Relaxed structures: RuFeP4

Biaxial strain was applied to RuFeP4 in the (001) plane. Positive strain is tensile. Indices refer to the conventional cell of the ordered crystal (P2/m). The atoms and the rest of the lattice relaxed, so that the only stress is the imposed one.

RuFeP4 (P2/m), relaxed in HSE06 (VASP):
{"group": "P2/m", "cell": {"a": 4.989, "b": 2.782, "c": 5.754, "beta": 90.2}, "sites": [["Fe", "1a", 0, 0, 0], ["P", "2m", 0.1581, 0, 0.634], ["P", "2n", 0.3257, 0.5, 0.1215], ["Ru", "1h", 0.5, 0.5, 0.5]]}

RuFeP4 (P2/m), relaxed in PBEsol (Quantum ESPRESSO):
{"group": "P2/m", "cell": {"a": 5.011, "b": 2.785, "c": 5.726, "beta": 90.0}, "sites": [["Fe", "1a", 0, 0, 0], ["P", "2m", 0.1579, 0, 0.3626], ["P", "2n", 0.3241, 0.5, 0.8762], ["Ru", "1h", 0.5, 0.5, 0.5]]}

RuFeP4 (P2/m), relaxed in rMS-RPBEl (VASP):
{"group": "P2/m", "cell": {"a": 5.025, "b": 2.799, "c": 5.774, "beta": 90.06}, "sites": [["Fe", "1a", 0, 0, 0], ["P", "2m", 0.1568, 0, 0.635], ["P", "2n", 0.3265, 0.5, 0.1223], ["Ru", "1h", 0.5, 0.5, 0.5]]}

RuFeP4 (P2/m), relaxed in r2SCAN+rVV10 (VASP):
{"group": "P2/m", "cell": {"a": 5.014, "b": 2.813, "c": 5.759, "beta": 90.05}, "sites": [["Fe", "1a", 0, 0, 0], ["P", "2m", 0.1579, 0, 0.6348], ["P", "2n", 0.3251, 0.5, 0.1219], ["Ru", "1h", 0.5, 0.5, 0.5]]}

RuFeP4 (P2/m), -1% biaxial strain in the (001) plane, relaxed in HSE06 (VASP):
{"group": "P2/m", "cell": {"a": 4.939, "b": 2.754, "c": 5.771, "beta": 90.28}, "sites": [["Fe", "1a", 0, 0, 0], ["P", "2m", 0.1568, 0, 0.6349], ["P", "2n", 0.3266, 0.5, 0.1221], ["Ru", "1h", 0.5, 0.5, 0.5]]}

RuFeP4 (P2/m), -1% biaxial strain in the (001) plane, relaxed in PBEsol (Quantum ESPRESSO):
{"group": "P2/m", "cell": {"a": 4.961, "b": 2.757, "c": 5.745, "beta": 90.08}, "sites": [["Fe", "1a", 0, 0, 0], ["P", "2m", 0.1565, 0, 0.6383], ["P", "2n", 0.3253, 0.5, 0.1244], ["Ru", "1h", 0.5, 0.5, 0.5]]}

RuFeP4 (P2/m), -1% biaxial strain in the (001) plane, relaxed in r2SCAN (VASP):
{"group": "P2/m", "cell": {"a": 4.968, "b": 2.792, "c": 5.784, "beta": 90.11}, "sites": [["Fe", "1a", 0, 0, 0], ["P", "2m", 0.1569, 0, 0.6354], ["P", "2n", 0.326, 0.5, 0.1223], ["Ru", "1h", 0.5, 0.5, 0.5]]}

RuFeP4 (P2/m), -1% biaxial strain in the (001) plane, relaxed in rMS-RPBEl (VASP):
{"group": "P2/m", "cell": {"a": 4.975, "b": 2.771, "c": 5.791, "beta": 90.15}, "sites": [["Fe", "1a", 0, 0, 0], ["P", "2m", 0.1556, 0, 0.636], ["P", "2n", 0.3275, 0.5, 0.1228], ["Ru", "1h", 0.5, 0.5, 0.5]]}

RuFeP4 (P2/m), -1% biaxial strain in the (001) plane, relaxed in r2SCAN+rVV10 (VASP):
{"group": "P2/m", "cell": {"a": 4.964, "b": 2.784, "c": 5.776, "beta": 90.12}, "sites": [["Fe", "1a", 0, 0, 0], ["P", "2m", 0.1567, 0, 0.6357], ["P", "2n", 0.326, 0.5, 0.1224], ["Ru", "1h", 0.5, 0.5, 0.5]]}

RuFeP4 (P2/m), +1% biaxial strain in the (001) plane, relaxed in HSE06 (VASP):
{"group": "P2/m", "cell": {"a": 5.038, "b": 2.81, "c": 5.738, "beta": 90.13}, "sites": [["Fe", "1a", 0, 0, 0], ["P", "2m", 0.1593, 0, 0.633], ["P", "2n", 0.3249, 0.5, 0.121], ["Ru", "1h", 0.5, 0.5, 0.5]]}

RuFeP4 (P2/m), +1% biaxial strain in the (001) plane, relaxed in PBEsol (Quantum ESPRESSO):
{"group": "P2/m", "cell": {"a": 5.061, "b": 2.813, "c": 5.708, "beta": 90.08}, "sites": [["Fe", "1a", 0, 0, 0], ["P", "2m", 0.1592, 0, 0.3635], ["P", "2n", 0.3231, 0.5, 0.8767], ["Ru", "1h", 0.5, 0.5, 0.5]]}

RuFeP4 (P2/m), +1% biaxial strain in the (001) plane, relaxed in r2SCAN (VASP):
{"group": "P2/m", "cell": {"a": 5.068, "b": 2.848, "c": 5.752, "beta": 90.03}, "sites": [["Fe", "1a", 0, 0, 0], ["P", "2m", 0.1592, 0, 0.3662], ["P", "2n", 0.3243, 0.5, 0.8786], ["Ru", "1h", 0.5, 0.5, 0.5]]}

RuFeP4 (P2/m), +1% biaxial strain in the (001) plane, relaxed in rMS-RPBEl (VASP):
{"group": "P2/m", "cell": {"a": 5.075, "b": 2.827, "c": 5.757, "beta": 90.02}, "sites": [["Fe", "1a", 0, 0, 0], ["P", "2m", 0.158, 0, 0.3658], ["P", "2n", 0.3257, 0.5, 0.8782], ["Ru", "1h", 0.5, 0.5, 0.5]]}

RuFeP4 (P2/m), +1% biaxial strain in the (001) plane, relaxed in r2SCAN+rVV10 (VASP):
{"group": "P2/m", "cell": {"a": 5.064, "b": 2.841, "c": 5.742, "beta": 90.03}, "sites": [["Fe", "1a", 0, 0, 0], ["P", "2m", 0.1591, 0, 0.3659], ["P", "2n", 0.3243, 0.5, 0.8785], ["Ru", "1h", 0.5, 0.5, 0.5]]}

RuFeP4 (P2/m), +2% biaxial strain in the (001) plane, relaxed in HSE06 (VASP):
{"group": "P2/m", "cell": {"a": 5.088, "b": 2.838, "c": 5.723, "beta": 90.06}, "sites": [["Fe", "1a", 0, 0, 0], ["P", "2m", 0.1605, 0, 0.6322], ["P", "2n", 0.3242, 0.5, 0.1205], ["Ru", "1h", 0.5, 0.5, 0.5]]}

RuFeP4 (P2/m), +2% biaxial strain in the (001) plane, relaxed in PBEsol (Quantum ESPRESSO):
{"group": "P2/m", "cell": {"a": 5.112, "b": 2.841, "c": 5.691, "beta": 90.15}, "sites": [["Fe", "1a", 0, 0, 0], ["P", "2m", 0.1604, 0, 0.3643], ["P", "2n", 0.3221, 0.5, 0.8772], ["Ru", "1h", 0.5, 0.5, 0.5]]}

RuFeP4 (P2/m), +2% biaxial strain in the (001) plane, relaxed in r2SCAN (VASP):
{"group": "P2/m", "cell": {"a": 5.118, "b": 2.876, "c": 5.737, "beta": 90.1}, "sites": [["Fe", "1a", 0, 0, 0], ["P", "2m", 0.1603, 0, 0.3669], ["P", "2n", 0.3236, 0.5, 0.8789], ["Ru", "1h", 0.5, 0.5, 0.5]]}

RuFeP4 (P2/m), +2% biaxial strain in the (001) plane, relaxed in rMS-RPBEl (VASP):
{"group": "P2/m", "cell": {"a": 5.125, "b": 2.855, "c": 5.742, "beta": 90.09}, "sites": [["Fe", "1a", 0, 0, 0], ["P", "2m", 0.1591, 0, 0.3667], ["P", "2n", 0.325, 0.5, 0.8787], ["Ru", "1h", 0.5, 0.5, 0.5]]}

RuFeP4 (P2/m), +2% biaxial strain in the (001) plane, relaxed in r2SCAN+rVV10 (VASP):
{"group": "P2/m", "cell": {"a": 5.114, "b": 2.869, "c": 5.727, "beta": 90.1}, "sites": [["Fe", "1a", 0, 0, 0], ["P", "2m", 0.1601, 0, 0.3666], ["P", "2n", 0.3236, 0.5, 0.8789], ["Ru", "1h", 0.5, 0.5, 0.5]]}

RuFeP4 (P2/m), +2% biaxial strain in the (001) plane, other dimensions held, relaxed in HSE06 (VASP):
{"group": "P2/m", "cell": {"a": 5.088, "b": 2.838, "c": 5.754, "beta": 90.2}, "sites": [["Fe", "1a", 0, 0, 0], ["P", "2m", 0.1605, 0, 0.6322], ["P", "2n", 0.3246, 0.5, 0.1206], ["Ru", "1h", 0.5, 0.5, 0.5]]}

RuFeP4 (P2/m), +2% biaxial strain in the (001) plane, other dimensions held, relaxed in PBEsol (Quantum ESPRESSO):
{"group": "P2/m", "cell": {"a": 5.112, "b": 2.841, "c": 5.726, "beta": 90.0}, "sites": [["Fe", "1a", 0, 0, 0], ["P", "2m", 0.1604, 0, 0.364], ["P", "2n", 0.3226, 0.5, 0.8769], ["Ru", "1h", 0.5, 0.5, 0.5]]}

RuFeP4 (P2/m), +2% biaxial strain in the (001) plane, other dimensions held, relaxed in r2SCAN (VASP):
{"group": "P2/m", "cell": {"a": 5.118, "b": 2.876, "c": 5.768, "beta": 90.04}, "sites": [["Fe", "1a", 0, 0, 0], ["P", "2m", 0.1603, 0, 0.6332], ["P", "2n", 0.324, 0.5, 0.1212], ["Ru", "1h", 0.5, 0.5, 0.5]]}

RuFeP4 (P2/m), +2% biaxial strain in the (001) plane, other dimensions held, relaxed in rMS-RPBEl (VASP):
{"group": "P2/m", "cell": {"a": 5.125, "b": 2.855, "c": 5.774, "beta": 90.06}, "sites": [["Fe", "1a", 0, 0, 0], ["P", "2m", 0.1591, 0, 0.6334], ["P", "2n", 0.3254, 0.5, 0.1214], ["Ru", "1h", 0.5, 0.5, 0.5]]}

RuFeP4 (P2/m), +2% biaxial strain in the (001) plane, other dimensions held, relaxed in r2SCAN+rVV10 (VASP):
{"group": "P2/m", "cell": {"a": 5.114, "b": 2.869, "c": 5.759, "beta": 90.04}, "sites": [["Fe", "1a", 0, 0, 0], ["P", "2m", 0.1602, 0, 0.6334], ["P", "2n", 0.324, 0.5, 0.1213], ["Ru", "1h", 0.5, 0.5, 0.5]]}
